Relaxed structures: Sn2Ge2Se3Te

In Sn2Ge2Se3Te, a fraction x of the Se atoms was replaced by S. Every composition used one cell of 8 atoms with 3 of these sites, and the atoms and the lattice relaxed.

Sn2Ge2Se3Te (Pm), relaxed in rev-vdW-DF2 (CP2K):
{"group": "Pm", "cell": {"a": 4.708, "b": 4.14, "c": 11.609, "beta": 90.05}, "sites": [["Ge", "1a", 0.6264, 0, 0.3814], ["Ge", "1b", 0.3481, 0.5, 0.6059], ["Se", "1a", 0.5225, 0, 0.1605], ["Se", "1a", 0.9937, 0, 0.6342], ["Se", "1b", 0.9871, 0.5, 0.3662], ["Sn", "1a", 0.9241, 0, 0.874], ["Sn", "1b", 0.1193, 0.5, 0.1311], ["Te", "1b", 0.4788, 0.5, 0.8467]]}

Sn2Ge2Se2STe (Pm), relaxed in r2SCAN+rVV10 (our DFT code):
{"group": "Pm", "cell": {"a": 4.688, "b": 3.987, "c": 11.302, "beta": 90.35}, "sites": [["Ge", "1a", 0.6122, 0, 0.3739], ["Ge", "1b", 0.3527, 0.5, 0.6083], ["S", "1a", 0.4972, 0, 0.1659], ["Se", "1a", 0.0045, 0, 0.638], ["Se", "1b", 0.9685, 0.5, 0.3586], ["Sn", "1a", 0.9368, 0, 0.8789], ["Sn", "1b", 0.1358, 0.5, 0.1269], ["Te", "1b", 0.4923, 0.5, 0.8494]]}

Sn2Ge2Se2STe (Pm), relaxed in rVV10 (our DFT code):
{"group": "Pm", "cell": {"a": 4.706, "b": 4.107, "c": 11.556, "beta": 90.49}, "sites": [["Ge", "1a", 0.6187, 0, 0.3721], ["Ge", "1b", 0.3429, 0.5, 0.6072], ["S", "1a", 0.5129, 0, 0.1636], ["Se", "1a", 0.989, 0, 0.6376], ["Se", "1b", 0.9828, 0.5, 0.362], ["Sn", "1a", 0.9283, 0, 0.8792], ["Sn", "1b", 0.1435, 0.5, 0.1289], ["Te", "1b", 0.4819, 0.5, 0.8495]]}

Sn2Ge2Se2STe (Pm), relaxed in rev-vdW-DF2 (CP2K):
{"group": "Pm", "cell": {"a": 4.679, "b": 4.1, "c": 11.53, "beta": 90.29}, "sites": [["Ge", "1a", 0.6154, 0, 0.3738], ["Ge", "1b", 0.3456, 0.5, 0.6049], ["S", "1a", 0.5169, 0, 0.1648], ["Se", "1a", 0.9889, 0, 0.6361], ["Se", "1b", 0.9826, 0.5, 0.364], ["Sn", "1a", 0.9285, 0, 0.8781], ["Sn", "1b", 0.1413, 0.5, 0.1303], ["Te", "1b", 0.4808, 0.5, 0.8481]]}

Sn2Ge2SeS2Te (Pm), relaxed in r2SCAN+rVV10 (our DFT code):
{"group": "Pm", "cell": {"a": 4.717, "b": 3.937, "c": 11.11, "beta": 90.06}, "sites": [["Ge", "1a", 0.6136, 0, 0.382], ["Ge", "1b", 0.3261, 0.5, 0.6016], ["S", "1a", 0.0135, 0, 0.6384], ["S", "1a", 0.5013, 0, 0.1701], ["Se", "1b", 0.9679, 0.5, 0.3638], ["Sn", "1a", 0.9399, 0, 0.8706], ["Sn", "1b", 0.1428, 0.5, 0.1265], ["Te", "1b", 0.495, 0.5, 0.847]]}

Sn2Ge2SeS2Te (Pm), relaxed in rVV10 (our DFT code):
{"group": "Pm", "cell": {"a": 4.765, "b": 4.044, "c": 11.359, "beta": 90.06}, "sites": [["Ge", "1a", 0.618, 0, 0.3804], ["Ge", "1b", 0.3174, 0.5, 0.6016], ["S", "1a", 0.0023, 0, 0.6382], ["S", "1a", 0.5141, 0, 0.1682], ["Se", "1b", 0.9773, 0.5, 0.366], ["Sn", "1a", 0.9327, 0, 0.87], ["Sn", "1b", 0.1506, 0.5, 0.1277], ["Te", "1b", 0.4877, 0.5, 0.8479]]}

Sn2Ge2S3Te (Pm), relaxed in r2SCAN+rVV10 (our DFT code):
{"group": "Pm", "cell": {"a": 4.722, "b": 3.9, "c": 10.864, "beta": 90.23}, "sites": [["Ge", "1a", 0.6396, 0, 0.6084], ["Ge", "1b", 0.3225, 0.5, 0.4093], ["S", "1a", 0.0122, 0, 0.3677], ["S", "1a", 0.4991, 0, 0.8238], ["S", "1b", 0.9608, 0.5, 0.6371], ["Sn", "1a", 0.9349, 0, 0.1287], ["Sn", "1b", 0.1395, 0.5, 0.8666], ["Te", "1b", 0.4914, 0.5, 0.1584]]}

Sn2Ge2S3Te (Pm), relaxed in rVV10 (our DFT code):
{"group": "Pm", "cell": {"a": 4.797, "b": 3.995, "c": 11.105, "beta": 90.41}, "sites": [["Ge", "1a", 0.6464, 0, 0.6106], ["Ge", "1b", 0.313, 0.5, 0.4092], ["S", "1a", 0.0021, 0, 0.3667], ["S", "1a", 0.5126, 0, 0.8263], ["S", "1b", 0.9698, 0.5, 0.6358], ["Sn", "1a", 0.9234, 0, 0.128], ["Sn", "1b", 0.15, 0.5, 0.8656], ["Te", "1b", 0.4826, 0.5, 0.1578]]}

Sn2Ge2S3Te (Pm), relaxed in rev-vdW-DF2 (CP2K):
{"group": "Pm", "cell": {"a": 4.76, "b": 3.989, "c": 11.068, "beta": 90.44}, "sites": [["Ge", "1a", 0.6458, 0, 0.6074], ["Ge", "1b", 0.3105, 0.5, 0.4132], ["S", "1a", 0.5214, 0, 0.8249], ["S", "1a", 0.9972, 0, 0.3694], ["S", "1b", 0.9728, 0.5, 0.6325], ["Sn", "1a", 0.9201, 0, 0.129], ["Sn", "1b", 0.1534, 0.5, 0.8646], ["Te", "1b", 0.4788, 0.5, 0.1589]]}
